Ti2CrPt (Ama2)

This crystal was modelled from Ti3Pt (Pm-3n) by replacing 33.3% of the Ti by V in an ordered pattern, then replacing V by Cr.

Method
The geometry is from r2SCAN (our DFT code, 500 eV cutoff) under symmetry constraints. Values from PBEsol (our DFT code) and the machine-learned potential MACE-MPA-0 follow a separate relaxation.

Computing times, on virtual CPUs of a shared AMD EPYC server
Method | k-points | One run
r2SCAN (our DFT code) | 8×8×8 | 2.3 min on 2 CPUs
r2SCAN (VASP) | 8×8×8 | not given
PBEsol (our DFT code) | 8×8×8 | 2.5 min on 2 CPUs
r2SCAN+rVV10 (our DFT code) | 8×8×8 | 96 s on 2 CPUs
MACE-MPA-0 | n/a | under 1 s on 1 CPU
One run is the wall time to compute the 8-atom cell from scratch, at fixed geometry with those k-points, plus any analysis of its bands, orbitals and charges, which differs between methods.

r2SCAN tends to overstate a metal's moments. The density of states is a broadened average over interpolated bands, and can be 20% or more from the value at the Fermi level itself. Bulk Ti2CrPt was computed with parallel spins. At its relaxed geometry under PBEsol, the lower of two antiparallel starts ends about 45 meV per magnetic atom lower, so the moment, gap and stability given are not the ground state's. That test may not hold for r2SCAN, which finds much larger moments.

Structure
Orthorhombic, Ama2 (No. 40), with a = 5.016 Å, b = 6.946 Å, c = 6.958 Å
Cr 4b (1/4, 0.376, 0.367)
Ti 4b (1/4, 0.126, 0.121), 4a (0, 0, 0.509)
Pt 4b (3/4, 0.244, 0.252)

Properties
Property | Method and value
Formation energy (eV/atom) | PBEsol gives −0.509, MACE-MPA-0 gives −0.515
Spin moment per atom (μB) | PBEsol gives 0.20
Volume per atom (Å³) | PBEsol gives 14.37, MACE-MPA-0 gives 15.11
Bulk modulus (GPa) | MACE-MPA-0 gives 162
Density of states at E_F (states/eV per atom) | PBEsol gives 0.97

The hybrid HSE06 in our DFT code has no result, as its electronic state failed the program's own checks.

Stability
At 0 K, MACE-MPA-0 finds no imaginary vibration in a supercell of 64 atoms.